Crystal record: Pb5S4Te (I4/m)

The starting structure is that of PbS (Fm-3m), with 1/5 of the S replaced by Te in one ordered arrangement.

PBEsol: plane-wave DFT (Quantum ESPRESSO), gave the structure
HSE06@PBE: hybrid DFT (GPAW), at the PBEsol geometry
PET-OMat-S: machine-learned potential, relaxed for itself

Computing times, on virtual CPUs of a shared server
Method | k-points | One run
PBEsol (Quantum ESPRESSO) | 5×5×5 | 2.2 min on 8 CPUs
HSE06@PBE (GPAW) | 3×3×3 | not given
PET-OMat-S | n/a | under 1 s on 1 CPU
One run is the wall time to compute the 10-atom cell from scratch, at fixed geometry with those k-points, plus any analysis of its bands, orbitals and charges, which differs between methods.

Spin-orbit coupling is left out of the properties listed below, though the crystal holds Pb and Te. The formation energy's elemental references include the S8 molecule.

Band gap (eV): PBEsol gives 0.18, HSE06@PBE gives 0.55
Formation energy (eV/atom): PBEsol gives −0.492, PET-OMat-S gives −0.494
Volume per atom (Å³): PBEsol gives 27.22, PET-OMat-S gives 28.82

The PBEsol gap is so narrow that the bands may be crossed or inverted.

At 0 K, PET-OMat-S finds it unstable, with imaginary vibration at the zone centre (down to 48i cm⁻¹).

The crystal is tetragonal (I4/m). Its primitive cell in extended XYZ format, in Å:
10
Lattice="-4.7455 4.7455 3.0217 4.7455 -4.7455 3.0217 4.7455 4.7455 -3.0217" pbc="T T T"
S 3.726 -1.918 3.022
S 2.828 1.02 0
S 1.918 3.726 3.022
S 1.02 6.663 0
Te 0 0 3.022
Pb -1.039 2.984 3.022
Pb 2.984 1.039 3.022
Pb 1.761 3.706 0
Pb 5.785 1.761 0
Pb 0 0 0